Relaxed structures: Al4P3As

The amount of Ge in Al4P3As was varied, by putting it in place of one Al atom (site 5 of 8) in cells of 48, 32 and 16 atoms. In each cell the atoms and the lattice relaxed.

Ge substituting for Al (site 5 of 8) in Al4P3As (Pm), 4.17% Ge, relaxed in PBEsol (GPAW):
48
Lattice="0.0016 7.8025 -5.5049 -0.0016 -7.8086 -5.5135 -11.7699 0.0024 0" pbc="T T T"
Al -7.842 -0.027 -10.964
Al -3.928 -0.028 -10.964
Al 0 -0.027 -10.961
P -7.846 -1.941 -9.56
P -3.924 -1.942 -9.56
P 0 -1.947 -9.555
P -7.845 1.927 -9.619
P -3.924 1.926 -9.619
P 0 1.932 -9.615
Al -9.804 1.906 -8.273
Al -5.885 1.898 -8.269
Al -1.965 1.904 -8.273
Al -9.804 -1.987 -8.215
Al -5.885 -1.975 -8.21
Al -1.967 -1.988 -8.215
P -9.768 -0.024 -6.871
P -5.885 -0.02 -6.878
P -2.002 -0.025 -6.871
As -9.807 3.925 -6.89
As -5.884 3.913 -6.878
As -1.961 3.923 -6.89
P -9.807 -3.898 -6.806
P -5.886 -3.893 -6.803
P -1.965 -3.9 -6.806
Al -0.001 -3.909 -5.468
Al -7.825 -0.034 -5.513
Al -3.945 -0.035 -5.513
Ge 0 -0.016 -5.539
Al 0.001 3.965 -5.459
Al -7.841 -3.904 -5.449
Al -3.93 -3.905 -5.449
Al -7.844 3.958 -5.438
Al -3.925 3.957 -5.438
P -7.84 -1.937 -4.118
P -3.931 -1.938 -4.118
P 0 -1.929 -4.115
As -7.842 1.939 -4.066
As -3.928 1.938 -4.066
As 0 1.957 -4.038
Al -9.793 -1.861 -2.776
Al -5.885 -1.885 -2.765
Al -1.978 -1.863 -2.776
Al -9.784 1.933 -2.607
Al -1.985 1.932 -2.607
Al -5.885 1.951 -2.613
P -9.808 -0.02 -1.287
P -5.885 -0.017 -1.298
P -1.962 -0.022 -1.287

Ge substituting for Al (site 5 of 8) in Al4P3As (Pm), 6.25% Ge, relaxed in PBEsol (GPAW):
32
Lattice="7.8618 -0.0016 0 -0.0016 -7.801 -5.5135 -3.9293 7.7918 -5.4994" pbc="T T T"
Al 0 -0.023 -10.961
Al 3.931 -0.04 -10.95
P 0 -1.939 -9.561
P 0 1.936 -9.618
P 3.931 1.909 -9.598
P 3.93 -1.957 -9.541
Al -1.956 1.899 -8.267
Al 1.957 1.898 -8.267
Al -1.955 -1.986 -8.211
Al 1.954 -1.987 -8.211
P -1.902 -0.027 -6.865
P 1.902 -0.027 -6.865
As -1.957 3.915 -6.884
As 1.959 3.914 -6.884
P 1.961 -3.899 -6.804
P 5.899 -3.9 -6.804
Ge 3.931 -0.027 -5.572
Al 3.93 -3.895 -5.472
Al 0 -0.038 -5.479
Al 3.932 3.955 -5.455
Al -0.001 -3.914 -5.446
Al 0.001 3.952 -5.439
P 0 -1.948 -4.107
P 3.93 -1.919 -4.118
As 0 1.94 -4.056
As 3.931 1.935 -4.049
Al 1.96 -1.863 -2.773
Al 5.901 -1.864 -2.773
Al 1.95 1.929 -2.607
Al 5.912 1.929 -2.607
P 1.963 -0.023 -1.285
P 5.899 -0.023 -1.285

Ge substituting for Al (site 5 of 8) in Al4P3As (Pm), 12.5% Ge, relaxed in PBEsol (GPAW):
16
Lattice="-3.9172 0.0008 0 0.0016 7.7943 -5.5156 -0.0016 -7.8089 -5.5363" pbc="T T T"
Al 0 -0.035 -10.988
P 0 -1.956 -9.592
P 0 1.921 -9.645
Al -1.958 1.904 -8.302
Al -1.959 -2.012 -8.248
P -1.959 -0.039 -6.909
As -1.958 3.915 -6.917
P -1.959 -3.907 -6.831
Al -0.001 -3.913 -5.483
Ge 0 -0.027 -5.538
Al 0.001 3.962 -5.474
P 0 -1.946 -4.123
As 0 1.962 -4.05
Al -1.959 -1.858 -2.775
Al -1.958 1.927 -2.595
P -1.959 -0.025 -1.285
